Fe5Co3NiPd (Cm)

Fe5Co3NiPd was derived from Fe5Co3Ni2 (C2/m; itself made from CoFe by substitution) by replacing 50% of the Ni by Pd in an ordered pattern.

How was it computed?
VASP relaxed the cell in r2SCAN, with PBE PAW potentials (Fe, Co, Ni, Pd), a 450 eV cutoff, Gaussian smearing of 0.1 eV. A copy was also relaxed with PBEsol (VASP) and the machine-learned potential MACE-MPA-0.

Computing times, on virtual CPUs of a shared Intel Xeon server
Method | k-points | One run
r2SCAN (VASP) | 8×8×7 | not given
PBEsol (VASP) | 8×8×7 | not given
SCAN+rVV10 (VASP) | 8×8×7 | not given
MACE-MPA-0 | n/a | under 1 s on 1 CPU
PBEsol+DMFT (w2dynamics) | 10×8×10 | 69 min on 16 CPUs
One run is the wall time to compute the 10-atom cell from scratch, at fixed geometry with those k-points, plus any analysis of its bands, orbitals and charges, which differs between methods. DMFT's k-points and times are for primitive cells, which can have fewer atoms, and one run covers its bands and all the iterations of its loop.

r2SCAN tends to overstate a metal's moments. The density of states is a broadened average over interpolated bands, and can be 20% or more from the value at the Fermi level itself. The spins were started parallel, and another order may lie lower.

Where are the atoms?
The crystal is monoclinic (Cm). Its primitive cell in extended XYZ format, in Å:
10
Lattice="6.0983 -2.0288 0.0012 6.0983 2.0288 0.0012 -1.3559 0 4.8231" pbc="T T T"
Fe 7.319 0 3.942
Fe 10.278 0 2.856
Fe 0.631 0 1.826
Fe 3.385 0 0.946
Fe 6.164 0 0.022
Co 5.431 0 2.387
Co 10.826 0 0.439
Co -0.009 0 4.325
Pd 2.686 0 3.345
Ni 8.169 0 1.627

What does the calculation predict?
Property | r2SCAN | PBEsol | MACE-MPA-0
Formation energy (eV/atom) | −0.091 | 0.055 | 0.018
Spin moment per atom (μB) | 2.17 | 1.96 | n/a
Volume per atom (Å³) | 11.94 | 11.45 | 12.18
Bulk modulus (GPa) | n/a | n/a | 188
Density of states within 0.4 eV of E_F (states/eV per atom) | 0.77 | 0.90 | n/a

It has no band gap in r2SCAN. Dynamical mean-field theory (PBEsol+DMFT in w2dynamics; U = 7.3 eV and J = 0.88 eV on Co d; U = 6.6 eV and J = 0.82 eV on Fe d; U = 8.5 eV and J = 0.93 eV on Ni d; U = 5.1 eV and J = 0.7 eV on Pd d) describes the paramagnet at 600 K. Such results depend on U and J. The paramagnet is a bad metal, in which d electrons of Fe scatter too strongly to form quasiparticles, so it has no mass enhancement. It has unscreened d moments of up to 2.6 μB.

What is known of its stability?
At 0 K, MACE-MPA-0 finds no imaginary vibration in a supercell of 80 atoms.